Crystal record: Na2CdGe (F-43m)

Na2CdGe was derived from Na2CdPb (F-43m) by replacing Pb by Ge.

PBE: plane-wave DFT, gave the structure
r2SCAN+SOC: meta-GGA DFT, relaxed for itself
PET-MAD-S 1.6: machine-learned potential, relaxed for itself

Computing times, on virtual CPUs of a shared Intel Xeon (Granite Rapids) server
Method | k-points | One run
PBE | 8×8×8 | 22 s on 1 CPU
r2SCAN+SOC | 8×8×8 | 2.2 min on 1 CPU
PET-MAD-S 1.6 | n/a | under 1 s on 1 CPU
One run is the wall time to compute the 4-atom cell from scratch, at fixed geometry with those k-points, plus any analysis of its bands, orbitals and charges, which differs between methods.

The density of states is a broadened average over interpolated bands, and can be 20% or more from the value at the Fermi level itself.

Property | Method and value
Formation energy (eV/atom) | PBE gives −0.098, r2SCAN+SOC gives −0.143, PET-MAD-S 1.6 gives −0.153
Volume per atom (Å³) | PBE gives 22.20, r2SCAN+SOC gives 20.98, PET-MAD-S 1.6 gives 21.22
Bulk modulus (GPa) | PBE gives 29, r2SCAN+SOC gives 36, PET-MAD-S 1.6 gives 33
Density of states at E_F (states/eV per atom) | PBE gives 0.12, r2SCAN+SOC gives 0.04
Shear modulus (GPa) | PBE gives 14, r2SCAN+SOC gives 20, PET-MAD-S 1.6 gives 18
Debye temperature from elasticity (K) | PBE gives 210, r2SCAN+SOC gives 249, PET-MAD-S 1.6 gives 238
Highest phonon at Γ (cm⁻¹) | PBE gives 184, r2SCAN+SOC gives 198, PET-MAD-S 1.6 gives 194

It has no band gap in PBE.

At 0 K, PBE finds no imaginary vibration at the zone centre.

{"space_group": "F-43m (No. 216)", "abc_angstrom": [7.082, 7.082, 7.082], "angles": [90, 90, 90], "sites": [["Na", "4c", 0.25, 0.25, 0.25], ["Na", "4b", 0, 0, 0.5], ["Cd", "4d", 0.25, 0.25, 0.75], ["Ge", "4a", 0, 0, 0]]}